Relaxed structures: Cd6SSe3Te2

One point defect at a time was put into Cd6SSe3Te2: Cd vacancy (site 5 of 6); Se-on-Te antisite (site 1 of 2). The perfect cell has 24 atoms. Its lattice was held, and the atoms relaxed.

A neutral Cd vacancy (site 5 of 6) in Cd6SSe3Te2 (Pm), 24-atom cell, relaxed in r2SCAN:
23
Lattice="-7.629 4.4068 -0.0027 7.629 4.4068 0.0027 -0.0039 4.4068 -10.8009" pbc="T T T"
Cd -0.067 4.407 -10.523
Cd -3.78 6.535 -10.51
Cd 3.849 6.686 -10.507
Cd 0.024 8.814 -10.477
Se -5.082 8.814 -9.851
S -1.265 6.615 -9.836
S -1.265 11.012 -9.836
Se 2.545 8.814 -9.658
Cd 2.456 4.407 -7.155
Cd -1.226 6.534 -7.227
Cd 6.404 6.687 -7.224
Se -2.633 4.407 -6.508
Se -6.324 6.535 -6.458
Se 1.305 6.685 -6.455
Se -2.533 8.814 -6.481
Cd -2.549 4.407 -3.94
Cd -6.375 6.623 -3.89
Cd 1.254 6.597 -3.888
Cd -2.548 8.814 -3.874
Te -0.03 4.407 -2.615
Te -3.814 6.604 -2.641
Te 3.815 6.616 -2.638
Te -0.012 8.814 -2.626

A neutral Cd vacancy (site 5 of 6) in Cd6SSe3Te2 (Pm), 24-atom cell, relaxed in PBEsol:
23
Lattice="-7.5564 4.3678 -0.0015 7.5564 4.3678 0.0015 -0.0021 4.3678 -10.7029" pbc="T T T"
Cd -0.067 4.368 -10.432
Cd -3.746 6.467 -10.417
Cd 3.811 6.637 -10.415
Cd 0.033 8.736 -10.388
Se -5.03 8.736 -9.762
S -1.251 6.557 -9.746
S -1.251 10.914 -9.746
Se 2.522 8.736 -9.513
Cd -1.209 6.464 -7.154
Cd 6.347 6.64 -7.152
Cd 2.421 4.368 -7.084
Se -2.643 4.368 -6.459
Se -6.246 6.448 -6.415
Se 1.31 6.655 -6.413
Se -2.509 8.736 -6.428
Cd -2.521 4.368 -3.904
Cd 1.243 6.536 -3.862
Cd -6.314 6.567 -3.863
Cd -2.524 8.736 -3.841
Te -0.025 4.368 -2.592
Te -3.779 6.546 -2.611
Te 3.777 6.557 -2.61
Te -0.007 8.736 -2.605

A neutral Se-on-Te antisite (site 1 of 2) in Cd6SSe3Te2 (Pm), 24-atom cell, relaxed in r2SCAN:
24
Lattice="-7.629 4.4068 -0.0027 7.629 4.4068 0.0027 -0.0039 4.4068 -10.8009" pbc="T T T"
Cd -3.744 6.61 -10.762
Cd -0.074 4.418 -10.594
Cd 3.878 6.61 -10.633
Cd -0.074 8.803 -10.594
Se -5.083 8.796 -9.885
Se 2.546 8.832 -9.882
S -1.294 6.61 -9.835
S -1.27 11.017 -9.845
Cd -1.276 11.017 -7.285
Cd -1.281 6.61 -7.246
Cd -5.084 8.81 -7.224
Cd 2.545 8.817 -7.221
Se -2.539 4.392 -6.391
Se -6.373 6.61 -6.392
Se 1.273 6.61 -6.362
Se -2.539 8.828 -6.391
Cd -2.588 4.319 -3.729
Cd 5.041 4.495 -3.726
Cd -6.371 6.61 -3.736
Cd 1.367 6.61 -3.686
Te -3.798 6.61 -2.674
Se 3.827 6.61 -2.674
Te -0.018 4.416 -2.628
Te -0.018 8.804 -2.628

A neutral Se-on-Te antisite (site 1 of 2) in Cd6SSe3Te2 (Pm), 24-atom cell, relaxed in PBEsol:
24
Lattice="-7.5564 4.3678 -0.0015 7.5564 4.3678 0.0015 -0.0021 4.3678 -10.7029" pbc="T T T"
Cd -3.706 6.552 -10.66
Cd -0.075 4.379 -10.5
Cd 3.844 6.552 -10.538
Cd -0.075 8.725 -10.5
Se -5.035 8.718 -9.797
Se 2.522 8.753 -9.796
S -1.255 10.919 -9.759
S -1.279 6.552 -9.747
Cd -1.267 6.552 -7.182
Cd -5.035 8.732 -7.158
Cd 2.521 8.739 -7.156
Cd -1.262 10.919 -7.221
Se -2.513 4.354 -6.332
Se -6.311 6.552 -6.329
Se 1.262 6.552 -6.302
Se -2.513 8.75 -6.332
Cd -2.562 4.281 -3.696
Cd 4.994 4.455 -3.694
Cd -6.309 6.552 -3.697
Cd 1.355 6.552 -3.652
Te -0.018 4.378 -2.604
Te -3.759 6.552 -2.647
Se 3.793 6.552 -2.647
Te -0.018 8.725 -2.604
